TaSnSe4 (P-3m1)

The starting structure is that of SnSe2 (P-3m1), with 1/2 of the Sn replaced by Ta in one ordered arrangement.

How was it computed?
Structure relaxed by PBE+D3(BJ) in the program VASP.

Computing times, on virtual CPUs of a shared server
Method | k-points | One run
PBE+D3(BJ) (VASP) | 12×12×3 | 1.9 min on 1 CPU
r2SCAN+rVV10 (VASP) | 12×12×3 | 7.5 min on 1 CPU
One run is the wall time to compute the 6-atom cell from scratch, at fixed geometry with those k-points, plus any analysis of its bands, orbitals and charges, which differs between methods.

The density of states is a broadened average over interpolated bands, and can be 20% or more from the value at the Fermi level itself.

What does the calculation predict?
Method | Formation energy (eV/atom) | Volume per atom (Å³) | Density of states at E_F (states/eV per atom)
PBE+D3(BJ) | −0.523 | 23.33 | 0.34

It has no band gap in PBE+D3(BJ), and the states at the Fermi level are mainly Ta d.

Where are the atoms?
data_TaSnSe4
_symmetry_space_group_name_H-M 'P-3m1'
_symmetry_Int_Tables_number 164
_cell_length_a 3.648
_cell_length_b 3.648
_cell_length_c 12.147
_cell_angle_alpha 90
_cell_angle_beta 90
_cell_angle_gamma 120
loop_
_atom_site_label
_atom_site_fract_x
_atom_site_fract_y
_atom_site_fract_z
Se1 0.6667 0.3333 0.3635
Se2 0.3333 0.6667 0.13
Sn1 0 0 0.5
Ta1 0 0 0